Computed properties of SrCaNi2Sn2Ge4 (Aem2)

SrCaNi2Sn2Ge4 was derived from SrNiSnGe2 (I4mm) by making a 2 + 2 superlattice of Sr and Ca (110) planes (on the ordered crystal's own axes).

Structure relaxed by r2SCAN in the program VASP. Relaxed separately: PBEsol (VASP) and the machine-learned potential PET-OMat-S.

Computing times, on virtual CPUs of a shared Intel Xeon server
Method | k-points | One run
r2SCAN (VASP) | 6×6×3 | 11 min on 16 CPUs
PBEsol (VASP) | 6×6×3 | 4.1 min on 16 CPUs
PET-OMat-S | n/a | under 1 s on 1 CPU
One run is the wall time to compute the 20-atom cell from scratch, at fixed geometry with those k-points, plus any analysis of its bands, orbitals and charges, which differs between methods.

The properties listed below are for a state with no moment on Ni. The density of states is a broadened average over interpolated bands, and can be 20% or more from the value at the Fermi level itself.

{"space_group": "Aem2 (No. 39)", "abc_angstrom": [12.627, 6.336, 10.233], "angles": [90, 90, 90], "sites": [["Ni", "4c", 0.3764, 0.25, 0.0946], ["Ni", "4c", 0.1266, 0.25, 0.5937], ["Ge", "4b", 0.5, 0, 0.0116], ["Ge", "4a", 0, 0, 0.0076], ["Ge", "8d", 0.7464, 0.0032, 0.0092], ["Ca", "4c", 0.6256, 0.25, 0.2543], ["Sr", "4c", 0.1255, 0.25, 0.2496], ["Sn", "4c", 0.3788, 0.25, 0.338], ["Sn", "4c", 0.128, 0.25, 0.8405]]}

Formation energy (eV/atom): r2SCAN gives −0.397, PBEsol gives −0.457, PET-OMat-S gives −0.399
Volume per atom (Å³): r2SCAN gives 20.47, PBEsol gives 20.04, PET-OMat-S gives 20.97
Bulk modulus (GPa): PET-OMat-S gives 69
Density of states within 0.4 eV of E_F (states/eV per atom): r2SCAN gives 0.33, PBEsol gives 0.34

It has no band gap in r2SCAN.

At 0 K, PET-OMat-S finds no imaginary vibration in a supercell of 80 atoms.